Relaxed structures: La2CoCrO6

In La2CoCrO6, every La atom was replaced by Sc, Y or Pr. Each began in the structure of La2CoCrO6, and the atoms and the lattice relaxed within its symmetry.

La2CoCrO6 (R-3), spin-polarized, relaxed in BEEF-vdW (VASP):
{"group": "R-3", "cell": {"a": 5.549, "c": 13.219}, "sites": [["Co", "3a", 0, 0, 0], ["Cr", "3b", 0, 0, 0.5], ["La", "6c", 0, 0, 0.2492], ["O", "18f", 0.0023, 0.4363, 0.7497]]}

La2CoCrO6 (R-3), spin-polarized, relaxed in HSE06 (our DFT code):
{"group": "R-3", "cell": {"a": 5.456, "c": 13.101}, "sites": [["Co", "3a", 0, 0, 0], ["Cr", "3b", 0, 0, 0.5], ["La", "6c", 0, 0, 0.2493], ["O", "18f", 0.0054, 0.4454, 0.7492]]}

Sc2CoCrO6 (R-3), spin-polarized, relaxed in BEEF-vdW (VASP):
{"group": "R-3", "cell": {"a": 5.269, "c": 13.143}, "sites": [["Co", "3a", 0, 0, 0], ["Cr", "3b", 0, 0, 0.5], ["O", "18f", 0.0195, 0.3933, 0.7558], ["Sc", "6c", 0, 0, 0.2144]]}

Sc2CoCrO6 (R-3), spin-polarized, relaxed in HSE06 (our DFT code):
{"group": "R-3", "cell": {"a": 5.196, "c": 12.97}, "sites": [["Co", "3a", 0, 0, 0], ["Cr", "3b", 0, 0, 0.5], ["O", "18f", 0.0223, 0.3963, 0.7555], ["Sc", "6c", 0, 0, 0.2147]]}

Y2CoCrO6 (R-3), spin-polarized, relaxed in BEEF-vdW (VASP):
{"group": "R-3", "cell": {"a": 5.453, "c": 12.673}, "sites": [["Co", "3a", 0, 0, 0], ["Cr", "3b", 0, 0, 0.5], ["O", "18f", 0.0059, 0.4105, 0.7507], ["Y", "6c", 0, 0, 0.2446]]}

Y2CoCrO6 (R-3), spin-polarized, relaxed in r2SCAN (our DFT code) (doubtful):
{"group": "R-3", "cell": {"a": 5.461, "c": 12.707}, "sites": [["Co", "3a", 0, 0, 0], ["Cr", "3b", 0, 0, 0.5], ["O", "18f", 0.0048, 0.5962, 0.2507], ["Y", "6c", 0, 0, 0.2515]]}

Y2CoCrO6 (R-3), spin-polarized, relaxed in HSE06 (our DFT code):
{"group": "R-3", "cell": {"a": 5.363, "c": 12.58}, "sites": [["Co", "3a", 0, 0, 0], ["Cr", "3b", 0, 0, 0.5], ["O", "18f", 0.009, 0.4165, 0.7505], ["Y", "6c", 0, 0, 0.2443]]}

Pr2CoCrO6 (R-3), spin-polarized, relaxed in HSE06 (our DFT code):
{"group": "R-3", "cell": {"a": 5.423, "c": 12.962}, "sites": [["Co", "3a", 0, 0, 0], ["Cr", "3b", 0, 0, 0.5], ["O", "18f", 0.0058, 0.4356, 0.7493], ["Pr", "6c", 0, 0, 0.249]]}

Y2CoCrO6 (R-3), held on the lattice of La2CoCrO6, spin-polarized, relaxed in PBEsol (our DFT code):
{"group": "R-3", "cell": {"a": 5.441, "c": 12.957}, "sites": [["Co", "3a", 0, 0, 0], ["Cr", "3b", 0, 0, 0.5], ["O", "18f", 0.012, 0.4158, 0.7532], ["Y", "6c", 0, 0, 0.2355]]}

Y2CoCrO6 (R-3), held on the lattice of La2CoCrO6, spin-polarized, relaxed in BEEF-vdW (VASP):
{"group": "R-3", "cell": {"a": 5.548, "c": 13.221}, "sites": [["Co", "3a", 0, 0, 0], ["Cr", "3b", 0, 0, 0.5], ["O", "18f", 0.0129, 0.4118, 0.754], ["Y", "6c", 0, 0, 0.2332]]}

Y2CoCrO6 (R-3), held on the lattice of La2CoCrO6, spin-polarized, relaxed in r2SCAN (our DFT code) (doubtful):
{"group": "R-3", "cell": {"a": 5.535, "c": 13.287}, "sites": [["Co", "3a", 0, 0, 0], ["Cr", "3b", 0, 0, 0.5], ["O", "18f", 0.0215, 0.6073, 0.2534], ["Y", "6c", 0, 0, 0.2684]]}

Y2CoCrO6 (R-3), held on the lattice of La2CoCrO6, spin-polarized, relaxed in HSE06 (our DFT code):
{"group": "R-3", "cell": {"a": 5.456, "c": 13.1}, "sites": [["Co", "3a", 0, 0, 0], ["Cr", "3b", 0, 0, 0.5], ["O", "18f", 0.0149, 0.417, 0.7533], ["Y", "6c", 0, 0, 0.2338]]}
